Crystal record: TaTiS2Se2 (C2/m)

TaTiS2Se2 was derived from TaPtS2Se2 (C2/m; itself made from PtSe2 by substitution) by replacing Pt by Ti.

Method
Structure relaxed by PBE+D3(BJ) in the program VASP.

Computing times, on virtual CPUs of a shared server
Method | k-points | One run
PBE+D3(BJ) (VASP) | 11×8×11 | 4.3 min on 2 CPUs
One run is the wall time to compute the 6-atom cell from scratch, at fixed geometry with those k-points, plus any analysis of its bands, orbitals and charges, which differs between methods.

The density of states is a broadened average over interpolated bands, and can be 20% or more from the value at the Fermi level itself. The formation energy's elemental references include the S8 molecule.

Structure
data_TaTiS2Se2
_symmetry_space_group_name_H-M 'C2/m'
_symmetry_Int_Tables_number 12
_cell_length_a 13.11
_cell_length_b 3.4
_cell_length_c 5.897
_cell_angle_alpha 90
_cell_angle_beta 116.06
_cell_angle_gamma 90
loop_
_atom_site_label
_atom_site_fract_x
_atom_site_fract_y
_atom_site_fract_z
S1 0.6248 0 0.2924
Se1 0.1384 0 0.7976
Ta1 0 0 0
Ti1 0 0.5 0.5

Properties
Formation energy (eV/atom): PBE+D3(BJ) gives −1.130
Volume per atom (Å³): PBE+D3(BJ) gives 19.68
Density of states at E_F (states/eV per atom): PBE+D3(BJ) gives 0.42

It has no band gap in PBE+D3(BJ), and the states at the Fermi level are mainly Ti d and Ta d.